Relaxed structures: Cu2CdSiSe4

In Cu2CdSiSe4, every Cu atom was replaced by Li or Au. Each began in the structure of Cu2CdSiSe4, and the atoms and the lattice relaxed within its symmetry.

Cu2CdSiSe4 (I-42m), relaxed in PBEsol (our DFT code):
{"group": "I-42m", "cell": {"a": 5.688, "c": 10.837}, "sites": [["Cd", "2a", 0, 0, 0], ["Cu", "4d", 0, 0.5, 0.25], ["Se", "8i", 0.2248, 0.2248, 0.633], ["Si", "2b", 0, 0, 0.5]]}

Cu2CdSiSe4 (I-42m), relaxed in optB86b-vdW+U (VASP):
{"group": "I-42m", "cell": {"a": 5.755, "c": 10.96}, "sites": [["Cd", "2a", 0, 0, 0], ["Cu", "4d", 0, 0.5, 0.25], ["Se", "8i", 0.2232, 0.2232, 0.6317], ["Si", "2b", 0, 0, 0.5]]}

Cu2CdSiSe4 (I-42m), relaxed in rSCAN (GPAW):
{"group": "I-42m", "cell": {"a": 5.729, "c": 10.912}, "sites": [["Cd", "2a", 0, 0, 0], ["Cu", "4d", 0, 0.5, 0.25], ["Se", "8i", 0.2232, 0.2232, 0.631], ["Si", "2b", 0, 0, 0.5]]}

Li2CdSiSe4 (I-42m), relaxed in PBEsol (our DFT code):
{"group": "I-42m", "cell": {"a": 5.702, "c": 11.508}, "sites": [["Cd", "2a", 0, 0, 0], ["Li", "4d", 0, 0.5, 0.25], ["Se", "8i", 0.2218, 0.2218, 0.6235], ["Si", "2b", 0, 0, 0.5]]}

Li2CdSiSe4 (I-42m), relaxed in optB86b-vdW+U (VASP):
{"group": "I-42m", "cell": {"a": 5.767, "c": 11.533}, "sites": [["Cd", "2a", 0, 0, 0], ["Li", "4d", 0, 0.5, 0.25], ["Se", "8i", 0.2209, 0.2209, 0.6243], ["Si", "2b", 0, 0, 0.5]]}

Li2CdSiSe4 (I-42m), relaxed in rSCAN (GPAW):
{"group": "I-42m", "cell": {"a": 5.747, "c": 11.582}, "sites": [["Cd", "2a", 0, 0, 0], ["Li", "4d", 0, 0.5, 0.25], ["Se", "8i", 0.2205, 0.2205, 0.6222], ["Si", "2b", 0, 0, 0.5]]}

Au2CdSiSe4 (I-42m), unstable to distortion according to a learned potential, relaxed in r2SCAN (our DFT code):
{"group": "I-42m", "cell": {"a": 5.888, "c": 11.688}, "sites": [["Au", "4d", 0, 0.5, 0.25], ["Cd", "2a", 0, 0, 0], ["Se", "8i", 0.2223, 0.2223, 0.618], ["Si", "2b", 0, 0, 0.5]]}

Au2CdSiSe4 (I-42m), unstable to distortion according to a learned potential, relaxed in optB86b-vdW+U (VASP):
{"group": "I-42m", "cell": {"a": 5.913, "c": 11.706}, "sites": [["Au", "4d", 0, 0.5, 0.25], ["Cd", "2a", 0, 0, 0], ["Se", "8i", 0.2234, 0.2234, 0.6193], ["Si", "2b", 0, 0, 0.5]]}

Au2CdSiSe4 (I-42m), unstable to distortion according to a learned potential, relaxed in rSCAN (GPAW):
{"group": "I-42m", "cell": {"a": 5.883, "c": 11.758}, "sites": [["Au", "4d", 0, 0.5, 0.25], ["Cd", "2a", 0, 0, 0], ["Se", "8i", 0.2225, 0.2225, 0.6173], ["Si", "2b", 0, 0, 0.5]]}
